Relaxed structures: GeSi2O6

In GeSi2O6 at 12 GPa, every Ge atom was replaced by C, Ti, Zr or Sn. Each began in the structure of GeSi2O6, and the atoms and the lattice relaxed at 12 GPa within its symmetry.

ZrSi2O6 (C222), at 12 GPa, relaxed in PBE (GPAW) (doubtful):
{"group": "C222", "cell": {"a": 4.766, "b": 9.192, "c": 5.85}, "sites": [["O", "4h", 0, 0.2948, 0.5], ["O", "8l", 0.2172, 0.1081, 0.169], ["Si", "4k", 0.25, 0.25, 0.3296], ["Zr", "2b", 0, 0.5, 0]]}

SnSi2O6 (C222), at 12 GPa, relaxed in PBE (GPAW):
{"group": "C222", "cell": {"a": 5.382, "b": 6.147, "c": 6.467}, "sites": [["O", "4h", 0, 0.2468, 0.5], ["O", "8l", 0.2408, 0.0396, 0.2072], ["Si", "4k", 0.25, 0.25, 0.3622], ["Sn", "2b", 0, 0.5, 0]]}
